Relaxed structures: Ga6Al2PAs7

In Ga6Al2PAs7, one Ga atom in 18 (site 6 of 6) was replaced by Zn or Sn. All runs used one cell of 48 atoms, in which the atoms and the lattice relaxed.

Zn substituting for Ga (site 6 of 6) in Ga6Al2PAs7 (P3m1), 1 in 18, relaxed in PBEsol (VASP):
{"group": "P31m", "cell": {"a": 6.868, "c": 26.244}, "sites": [["Al", "1a", 0, 0, 0.3734], ["Al", "2b", "1/3", "2/3", 0.3734], ["Al", "3c", 0, 0.669, 0.0029], ["As", "1a", 0, 0, 0.2156], ["As", "1a", 0, 0, 0.4674], ["As", "1a", 0, 0, 0.7197], ["As", "1a", 0, 0, 0.9704], ["As", "2b", "1/3", "2/3", 0.216], ["As", "2b", "1/3", "2/3", 0.4675], ["As", "2b", "1/3", "2/3", 0.7188], ["As", "2b", "1/3", "2/3", 0.9702], ["As", "3c", 0, 0.6667, 0.3415], ["As", "3c", 0, 0.6672, 0.5934], ["As", "3c", 0, 0.6699, 0.8449], ["Ga", "1a", 0, 0, 0.1215], ["Ga", "1a", 0, 0, 0.6263], ["Ga", "2b", "1/3", "2/3", 0.1221], ["Ga", "2b", "1/3", "2/3", 0.6256], ["Ga", "2b", "1/3", "2/3", 0.8767], ["Ga", "3c", 0, 0.665, 0.7524], ["Ga", "3c", 0, 0.6668, 0.4999], ["Ga", "3c", 0, 0.667, 0.2478], ["P", "3c", 0, 0.6657, 0.0937], ["Zn", "1a", 0, 0, 0.8786]]}

Sn substituting for Ga (site 6 of 6) in Ga6Al2PAs7 (P3m1), 1 in 18, relaxed in PBEsol (VASP):
{"group": "P31m", "cell": {"a": 6.929, "c": 26.251}, "sites": [["Al", "1a", 0, 0, 0.3731], ["Al", "2b", "1/3", "2/3", 0.3733], ["Al", "3c", 0, 0.6624, 0.0056], ["As", "1a", 0, 0, 0.2169], ["As", "1a", 0, 0, 0.4672], ["As", "1a", 0, 0, 0.7197], ["As", "1a", 0, 0, 0.9771], ["As", "2b", "1/3", "2/3", 0.2174], ["As", "2b", "1/3", "2/3", 0.4675], ["As", "2b", "1/3", "2/3", 0.717], ["As", "2b", "1/3", "2/3", 0.9721], ["As", "3c", 0, 0.6421, 0.8422], ["As", "3c", 0, 0.6666, 0.342], ["As", "3c", 0, 0.6678, 0.5928], ["Ga", "1a", 0, 0, 0.1228], ["Ga", "1a", 0, 0, 0.625], ["Ga", "2b", "1/3", "2/3", 0.1237], ["Ga", "2b", "1/3", "2/3", 0.6231], ["Ga", "2b", "1/3", "2/3", 0.8787], ["Ga", "3c", 0, 0.663, 0.7481], ["Ga", "3c", 0, 0.667, 0.2482], ["Ga", "3c", 0, 0.6673, 0.4988], ["P", "3c", 0, 0.6652, 0.0958], ["Sn", "1a", 0, 0, 0.876]]}
